MgZrRhCu (F-43m)

MgZrRhCu was modelled from MgZrRhZn (F-43m) by replacing Zn by Cu.

The geometry is from r2SCAN (our DFT code, 500 eV cutoff) under symmetry constraints. Values from PBEsol (our DFT code) follow a separate relaxation.

Computing times, on virtual CPUs of a shared AMD EPYC server
Method | k-points | One run
r2SCAN (our DFT code) | 9×9×9 | 28 s on 1 CPU
PBEsol (our DFT code) | 9×9×9 | 11 s on 1 CPU
rSCAN (VASP) | 9×9×9 | not given
One run is the wall time to compute the 4-atom cell from scratch, at fixed geometry with those k-points, plus any analysis of its bands, orbitals and charges, which differs between methods.

The plasma energy is the unscreened one, from the bands' slopes on the Fermi surface, which was sampled on a fine grid of its own, and not on the k-mesh. It is not the plasmon's energy, which is shifted by transitions between bands. Among metals that have been measured, Drude fits to optical data mostly come within 10% of such values for simple and noble metals. They are up to about 40% lower for transition metals and their compounds, and lower still for strongly correlated ones. The resistivity is only the part that phonons cause in a perfect, ordered crystal, by the Boltzmann equation with harmonic phonons and no thermal expansion. In tests, half of 74 compounds measured 1.1 to 2 times r2SCAN's value, or 1.2 to 2.1 times PBEsol's, in part from their defects. A quarter measured more, carbides often several times as much, and a few about a third less than was computed. With a mean free path under about 3 nm a real metal's resistivity begins to saturate. That is left out, and may be why PBEsol puts titanium's and vanadium's about 25% high. Vanadium's is 60% high in r2SCAN, which makes its coupling too strong.

The crystal is cubic, F-43m (No. 216), with a = 6.384 Å. Its sites are Mg 4a (0, 0, 0); Cu 4d (1/4, 1/4, 3/4); Zr 4b (0, 0, 1/2); Rh 4c (1/4, 1/4, 1/4).

At 0 K, r2SCAN finds no imaginary vibration in a supercell of 256 atoms.

Property | r2SCAN | PBEsol
Formation energy (eV/atom) | −0.444 | −0.401
Volume per atom (Å³) | 16.26 | 15.98
Resistivity from phonons at 300 K (mean over directions), in μΩ cm | 31.1 | 33.3
Drude plasma energy (mean over directions), in eV | 5.18 | 5.07

It has no band gap in r2SCAN, and the states at the Fermi level are mainly Zr d and Rh d.